Relaxed structures: AgCuNiSn

In AgCuNiSn, every Ni atom was replaced by Co or Pd. Each began in the structure of AgCuNiSn, and the atoms and the lattice relaxed within its symmetry.

AgCuNiSn (Pmm2), relaxed in PBEsol (VASP):
{"group": "Pmm2", "cell": {"a": 4.045, "b": 4.087, "c": 7.159}, "sites": [["Ag", "1c", 0.5, 0, 0.0093], ["Ag", "1d", 0.5, 0.5, 0.7408], ["Cu", "1a", 0, 0, 0.7362], ["Cu", "1b", 0, 0.5, 0.4803], ["Ni", "1a", 0, 0, 0.2614], ["Ni", "1d", 0.5, 0.5, 0.2618], ["Sn", "1b", 0, 0.5, 0.0341], ["Sn", "1c", 0.5, 0, 0.4762]]}

AgCuNiSn (Pmm2), relaxed in r2SCAN (VASP) (doubtful: it relaxed to a cell whose proportions differ from the given one's by over 8%):
{"group": "Pmm2", "cell": {"a": 4.184, "b": 4.224, "c": 6.829}, "sites": [["Ag", "1c", 0.5, 0, 0.0095], ["Ag", "1d", 0.5, 0.5, 0.7391], ["Cu", "1a", 0, 0, 0.732], ["Cu", "1b", 0, 0.5, 0.4787], ["Ni", "1a", 0, 0, 0.2653], ["Ni", "1d", 0.5, 0.5, 0.2642], ["Sn", "1b", 0, 0.5, 0.037], ["Sn", "1c", 0.5, 0, 0.4743]]}

AgCuNiSn (Pmm2), relaxed in PBE (CP2K):
{"group": "Pmm2", "cell": {"a": 4.151, "b": 4.193, "c": 7.299}, "sites": [["Ag", "1c", 0.5, 0, 0.0093], ["Ag", "1d", 0.5, 0.5, 0.7413], ["Cu", "1a", 0, 0, 0.7346], ["Cu", "1b", 0, 0.5, 0.4789], ["Ni", "1a", 0, 0, 0.2623], ["Ni", "1d", 0.5, 0.5, 0.2626], ["Sn", "1b", 0, 0.5, 0.0354], ["Sn", "1c", 0.5, 0, 0.4755]]}

AgCuCoSn (Pmm2), relaxed in r2SCAN (VASP):
{"group": "Pmm2", "cell": {"a": 4.009, "b": 4.048, "c": 7.362}, "sites": [["Ag", "1c", 0.5, 0, 0.0071], ["Ag", "1d", 0.5, 0.5, 0.7404], ["Co", "1a", 0, 0, 0.2621], ["Co", "1d", 0.5, 0.5, 0.262], ["Cu", "1a", 0, 0, 0.7334], ["Cu", "1b", 0, 0.5, 0.4796], ["Sn", "1b", 0, 0.5, 0.0443], ["Sn", "1c", 0.5, 0, 0.471]]}

AgCuCoSn (Pmm2), relaxed in PBE (CP2K):
{"group": "Pmm2", "cell": {"a": 4.061, "b": 4.102, "c": 7.529}, "sites": [["Ag", "1c", 0.5, 0, 0.0077], ["Ag", "1d", 0.5, 0.5, 0.7417], ["Co", "1a", 0, 0, 0.2615], ["Co", "1d", 0.5, 0.5, 0.2616], ["Cu", "1a", 0, 0, 0.7346], ["Cu", "1b", 0, 0.5, 0.4788], ["Sn", "1b", 0, 0.5, 0.0414], ["Sn", "1c", 0.5, 0, 0.4725]]}

AgCuPdSn (Pmm2), relaxed in r2SCAN (VASP):
{"group": "Pmm2", "cell": {"a": 4.606, "b": 4.641, "c": 6.113}, "sites": [["Ag", "1c", 0.5, 0, 0.988], ["Ag", "1d", 0.5, 0.5, 0.7407], ["Cu", "1a", 0, 0, 0.7349], ["Cu", "1b", 0, 0.5, 0.5075], ["Pd", "1a", 0, 0, 0.2645], ["Pd", "1d", 0.5, 0.5, 0.2598], ["Sn", "1b", 0, 0.5, 0.0162], ["Sn", "1c", 0.5, 0, 0.4884]]}

AgCuPdSn (Pmm2), relaxed in PBE (CP2K):
{"group": "Pmm2", "cell": {"a": 4.708, "b": 4.736, "c": 6.155}, "sites": [["Ag", "1c", 0.5, 0, 0.9891], ["Ag", "1d", 0.5, 0.5, 0.7418], ["Cu", "1a", 0, 0, 0.7351], ["Cu", "1b", 0, 0.5, 0.5066], ["Pd", "1a", 0, 0, 0.2639], ["Pd", "1d", 0.5, 0.5, 0.2596], ["Sn", "1b", 0, 0.5, 0.0137], ["Sn", "1c", 0.5, 0, 0.4902]]}

AgCuPdSn (Pmm2), held on the lattice of AgCuNiSn, relaxed in PBEsol (VASP):
{"group": "Pmm2", "cell": {"a": 4.046, "b": 4.088, "c": 7.157}, "sites": [["Ag", "1c", 0.5, 0, 0.992], ["Ag", "1d", 0.5, 0.5, 0.7407], ["Cu", "1a", 0, 0, 0.7386], ["Cu", "1b", 0, 0.5, 0.5037], ["Pd", "1a", 0, 0, 0.2597], ["Pd", "1d", 0.5, 0.5, 0.2605], ["Sn", "1b", 0, 0.5, 0.0093], ["Sn", "1c", 0.5, 0, 0.4955]]}

AgCuPdSn (Pmm2), held on the lattice of AgCuNiSn, relaxed in r2SCAN (VASP) (doubtful: it relaxed to a cell whose proportions differ from the given one's by over 8%):
{"group": "Pmm2", "cell": {"a": 4.185, "b": 4.225, "c": 6.826}, "sites": [["Ag", "1c", 0.5, 0, 0.9906], ["Ag", "1d", 0.5, 0.5, 0.739], ["Cu", "1a", 0, 0, 0.7358], ["Cu", "1b", 0, 0.5, 0.5056], ["Pd", "1a", 0, 0, 0.2623], ["Pd", "1d", 0.5, 0.5, 0.262], ["Sn", "1b", 0, 0.5, 0.0104], ["Sn", "1c", 0.5, 0, 0.4944]]}

AgCuPdSn (Pmm2), held on the lattice of AgCuNiSn, relaxed in PBE (CP2K):
{"group": "Pmm2", "cell": {"a": 4.15, "b": 4.193, "c": 7.301}, "sites": [["Ag", "1c", 0.5, 0, 0.9923], ["Ag", "1d", 0.5, 0.5, 0.741], ["Cu", "1a", 0, 0, 0.7379], ["Cu", "1b", 0, 0.5, 0.503], ["Pd", "1a", 0, 0, 0.2598], ["Pd", "1d", 0.5, 0.5, 0.2608], ["Sn", "1b", 0, 0.5, 0.0094], ["Sn", "1c", 0.5, 0, 0.4957]]}
